Relaxed structures: C4H5NO4Se

A uniaxial stress strained C4H5NO4Se along [010]. Positive strain is tensile. The atoms and the rest of the lattice relaxed, so that the only stress is the imposed one.

C4H5NO4Se (P-1), relaxed in r2SCAN+D3(BJ) (doubtful: it relaxed to a cell whose proportions differ from the given one's by over 8%):
{"group": "P-1", "cell": {"a": 6.298, "b": 7.585, "c": 7.74, "alpha": 61.45, "beta": 73.24, "gamma": 77.61}, "sites": [["C", "2i", 0.1302, 0.2563, 0.2747], ["C", "2i", 0.2142, 0.4472, 0.1271], ["C", "2i", 0.2704, 0.5826, 0.1689], ["C", "2i", 0.3189, 0.7915, 0.023], ["H", "2i", 0.069, 0.0554, 0.5854], ["H", "2i", 0.1927, 0.8963, 0.0646], ["H", "2i", 0.2111, 0.4908, 0.973], ["H", "2i", 0.317, 0.8173, 0.8728], ["H", "2i", 0.4795, 0.8196, 0.0278], ["N", "2i", 0.1303, 0.1934, 0.4749], ["O", "2i", 0.0463, 0.1529, 0.2326], ["O", "2i", 0.2391, 0.2733, 0.752], ["O", "2i", 0.2818, 0.5443, 0.3579], ["O", "2i", 0.42, 0.7882, 0.5406], ["Se", "2i", 0.3272, 0.2846, 0.5326]]}

C4H5NO4Se (P-1), +2.4% uniaxial strain along [010], other dimensions held, relaxed in rVV10:
{"group": "P-1", "cell": {"a": 6.604, "b": 7.557, "c": 7.66, "alpha": 63.9, "beta": 70.76, "gamma": 77.1}, "sites": [["C", "2i", 0.1248, 0.2608, 0.2816], ["C", "2i", 0.2035, 0.451, 0.1402], ["C", "2i", 0.2665, 0.581, 0.1867], ["C", "2i", 0.3124, 0.788, 0.0452], ["H", "2i", 0.0825, 0.0495, 0.5836], ["H", "2i", 0.1925, 0.499, 0.9871], ["H", "2i", 0.1972, 0.8933, 0.1014], ["H", "2i", 0.2981, 0.8155, 0.8969], ["H", "2i", 0.4741, 0.8135, 0.0352], ["N", "2i", 0.1332, 0.1905, 0.4815], ["O", "2i", 0.0363, 0.1625, 0.2372], ["O", "2i", 0.2544, 0.2565, 0.7693], ["O", "2i", 0.2884, 0.5404, 0.374], ["O", "2i", 0.4148, 0.7952, 0.5581], ["Se", "2i", 0.3365, 0.2743, 0.5378]]}

C4H5NO4Se (P-1), +2.4% uniaxial strain along [010], other dimensions held, relaxed in r2SCAN+D3(BJ) (doubtful: it relaxed to a cell whose proportions differ from the given one's by over 8%):
{"group": "P-1", "cell": {"a": 6.313, "b": 7.627, "c": 7.883, "alpha": 118.6, "beta": 94.78, "gamma": 102.67}, "sites": [["C", "2i", 0.1296, 0.4665, 0.7237], ["C", "2i", 0.2131, 0.4216, 0.8701], ["C", "2i", 0.2692, 0.247, 0.8307], ["C", "2i", 0.3185, 0.1839, 0.9761], ["H", "2i", 0.0695, 0.3618, 0.4178], ["H", "2i", 0.1951, 0.0368, 0.9345], ["H", "2i", 0.2098, 0.5286, 0.0212], ["H", "2i", 0.313, 0.3037, 0.1227], ["H", "2i", 0.4809, 0.1561, 0.975], ["N", "2i", 0.1304, 0.3335, 0.5274], ["O", "2i", 0.0462, 0.6098, 0.7636], ["O", "2i", 0.238, 0.9835, 0.2573], ["O", "2i", 0.28, 0.1, 0.6456], ["O", "2i", 0.4205, 0.6694, 0.4551], ["Se", "2i", 0.3264, 0.1867, 0.4725]]}

C4H5NO4Se (P-1), +2.4% uniaxial strain along [010], other dimensions held, relaxed in HSE06+D3(BJ):
{"group": "P-1", "cell": {"a": 6.668, "b": 7.428, "c": 7.819, "alpha": 63.69, "beta": 72.1, "gamma": 77.52}, "sites": [["C", "2i", 0.1262, 0.2514, 0.2807], ["C", "2i", 0.2047, 0.4421, 0.1365], ["C", "2i", 0.2613, 0.5784, 0.1781], ["C", "2i", 0.3093, 0.7855, 0.0378], ["H", "2i", 0.0831, 0.053, 0.5797], ["H", "2i", 0.1905, 0.8939, 0.0813], ["H", "2i", 0.1978, 0.4831, 0.9875], ["H", "2i", 0.3089, 0.8078, 0.891], ["H", "2i", 0.4623, 0.8127, 0.0407], ["N", "2i", 0.1434, 0.1875, 0.4706], ["O", "2i", 0.0372, 0.1502, 0.243], ["O", "2i", 0.2511, 0.2733, 0.7374], ["O", "2i", 0.2739, 0.5423, 0.3621], ["O", "2i", 0.4321, 0.7769, 0.5665], ["Se", "2i", 0.3281, 0.2879, 0.5191]]}
